Relaxed structures: Ga5AlP5As

Hydrostatic pressure was applied to Ga5AlP5As. The atoms and the lattice relaxed at each pressure.

Ga5AlP5As (Cm), relaxed in PBE (GPAW):
{"group": "Cm", "cell": {"a": 13.252, "b": 3.936, "c": 11.186, "beta": 115.81}, "sites": [["Al", "2a", 0.0764, 0.5, 0.8551], ["As", "2a", 0.0888, 0.5, 0.3523], ["Ga", "2a", 0.0885, 0, 0.4873], ["Ga", "2a", 0.2489, 0, 0.186], ["Ga", "2a", 0.2505, 0.5, 0.8122], ["Ga", "2a", 0.4154, 0, 0.1371], ["Ga", "2a", 0.4156, 0.5, 0.5237], ["P", "2a", 0.0759, 0, 0.9798], ["P", "2a", 0.2491, 0.5, 0.313], ["P", "2a", 0.2591, 0, 0.6896], ["P", "2a", 0.409, 0, 0.6483], ["P", "2a", 0.4228, 0.5, 0.0156]]}

Ga5AlP5As (Cm), at 0.5 GPa, relaxed in LDA (VASP):
{"group": "Cm", "cell": {"a": 12.926, "b": 3.823, "c": 10.882, "beta": 115.96}, "sites": [["Al", "2a", 0.4212, 0, 0.1452], ["As", "2a", 0.4123, 0, 0.6475], ["Ga", "2a", 0.0848, 0, 0.4775], ["Ga", "2a", 0.0859, 0.5, 0.8625], ["Ga", "2a", 0.248, 0, 0.1881], ["Ga", "2a", 0.2508, 0.5, 0.8132], ["Ga", "2a", 0.4126, 0.5, 0.5125], ["P", "2a", 0.0784, 0, 0.9833], ["P", "2a", 0.091, 0.5, 0.3542], ["P", "2a", 0.2419, 0.5, 0.3109], ["P", "2a", 0.2503, 0, 0.6873], ["P", "2a", 0.4229, 0.5, 0.0178]]}

Ga5AlP5As (Cm), at 0.5 GPa, relaxed in PBE (GPAW):
{"group": "Cm", "cell": {"a": 13.225, "b": 3.927, "c": 11.161, "beta": 115.83}, "sites": [["Al", "2a", 0.4234, 0, 0.1448], ["As", "2a", 0.4113, 0, 0.6479], ["Ga", "2a", 0.0843, 0, 0.4762], ["Ga", "2a", 0.0848, 0.5, 0.863], ["Ga", "2a", 0.2496, 0, 0.188], ["Ga", "2a", 0.251, 0.5, 0.8139], ["Ga", "2a", 0.4116, 0.5, 0.5128], ["P", "2a", 0.0772, 0, 0.9845], ["P", "2a", 0.0909, 0.5, 0.3516], ["P", "2a", 0.241, 0.5, 0.3105], ["P", "2a", 0.2508, 0, 0.6868], ["P", "2a", 0.424, 0.5, 0.02]]}

Ga5AlP5As (Cm), at 1 GPa, relaxed in LDA (VASP):
{"group": "Cm", "cell": {"a": 12.902, "b": 3.815, "c": 10.861, "beta": 115.97}, "sites": [["Al", "2a", 0.4211, 0, 0.1453], ["As", "2a", 0.4124, 0, 0.6475], ["Ga", "2a", 0.0847, 0, 0.4775], ["Ga", "2a", 0.0859, 0.5, 0.8625], ["Ga", "2a", 0.248, 0, 0.1881], ["Ga", "2a", 0.2508, 0.5, 0.8132], ["Ga", "2a", 0.4126, 0.5, 0.5125], ["P", "2a", 0.0784, 0, 0.9833], ["P", "2a", 0.091, 0.5, 0.3542], ["P", "2a", 0.242, 0.5, 0.3109], ["P", "2a", 0.2502, 0, 0.6873], ["P", "2a", 0.4228, 0.5, 0.0178]]}

Ga5AlP5As (Cm), at 1 GPa, relaxed in PBE (GPAW):
{"group": "Cm", "cell": {"a": 13.198, "b": 3.917, "c": 11.136, "beta": 115.84}, "sites": [["Al", "2a", 0.4233, 0, 0.1448], ["As", "2a", 0.4114, 0, 0.6479], ["Ga", "2a", 0.0842, 0, 0.4762], ["Ga", "2a", 0.0849, 0.5, 0.863], ["Ga", "2a", 0.2496, 0, 0.1879], ["Ga", "2a", 0.2509, 0.5, 0.8139], ["Ga", "2a", 0.4117, 0.5, 0.5128], ["P", "2a", 0.0773, 0, 0.9845], ["P", "2a", 0.0909, 0.5, 0.3516], ["P", "2a", 0.241, 0.5, 0.3105], ["P", "2a", 0.2508, 0, 0.6869], ["P", "2a", 0.424, 0.5, 0.02]]}

Ga5AlP5As (Cm), at 1.5 GPa, relaxed in LDA (VASP):
{"group": "Cm", "cell": {"a": 12.88, "b": 3.808, "c": 10.84, "beta": 115.99}, "sites": [["Al", "2a", 0.421, 0, 0.1453], ["As", "2a", 0.4124, 0, 0.6475], ["Ga", "2a", 0.0847, 0, 0.4775], ["Ga", "2a", 0.086, 0.5, 0.8625], ["Ga", "2a", 0.248, 0, 0.1881], ["Ga", "2a", 0.2507, 0.5, 0.8132], ["Ga", "2a", 0.4127, 0.5, 0.5125], ["P", "2a", 0.0785, 0, 0.9833], ["P", "2a", 0.091, 0.5, 0.3542], ["P", "2a", 0.242, 0.5, 0.3108], ["P", "2a", 0.2502, 0, 0.6873], ["P", "2a", 0.4228, 0.5, 0.0178]]}

Ga5AlP5As (Cm), at 1.5 GPa, relaxed in PBE (GPAW):
{"group": "Cm", "cell": {"a": 13.172, "b": 3.908, "c": 11.111, "beta": 115.86}, "sites": [["Al", "2a", 0.0768, 0.5, 0.8552], ["As", "2a", 0.0886, 0.5, 0.3521], ["Ga", "2a", 0.0882, 0, 0.4872], ["Ga", "2a", 0.2491, 0, 0.1861], ["Ga", "2a", 0.2503, 0.5, 0.8121], ["Ga", "2a", 0.415, 0, 0.137], ["Ga", "2a", 0.4158, 0.5, 0.5238], ["P", "2a", 0.0761, 0, 0.98], ["P", "2a", 0.2492, 0.5, 0.3131], ["P", "2a", 0.259, 0, 0.6895], ["P", "2a", 0.4091, 0, 0.6484], ["P", "2a", 0.4227, 0.5, 0.0155]]}
